Relaxed structures: In3GaO6

One point defect at a time was put into In3GaO6: In vacancy (site 1 of 3); In vacancy (site 2 of 3). The perfect cell has 40 atoms. Its lattice was held, and the atoms relaxed.

A neutral In vacancy (site 2 of 3) in In3GaO6 (R3), 40-atom cell, spin-polarized, relaxed in PBE (Quantum ESPRESSO):
{"group": "R3", "cell": {"a": 10.898, "c": 14.427}, "sites": [["Ga", "3a", 0, 0, 0.3534], ["Ga", "9b", 0.0022, 0.5055, 0.3552], ["In", "3a", 0, 0, 0.1391], ["In", "3a", 0, 0, 0.8324], ["In", "9b", 0.0012, 0.5021, 0.8591], ["In", "9b", 0.0022, 0.4992, 0.6424], ["In", "9b", 0.0033, 0.5024, 0.1353], ["O", "9b", 0.0031, 0.1442, 0.2556], ["O", "9b", 0.0037, 0.6472, 0.2564], ["O", "9b", 0.0044, 0.3162, 0.0824], ["O", "9b", 0.0064, 0.8211, 0.0822], ["O", "9b", 0.0137, 0.8418, 0.752], ["O", "9b", 0.0296, 0.2204, 0.588], ["O", "9b", 0.1716, 0.1485, 0.418], ["O", "9b", 0.174, 0.4818, 0.5843]]}
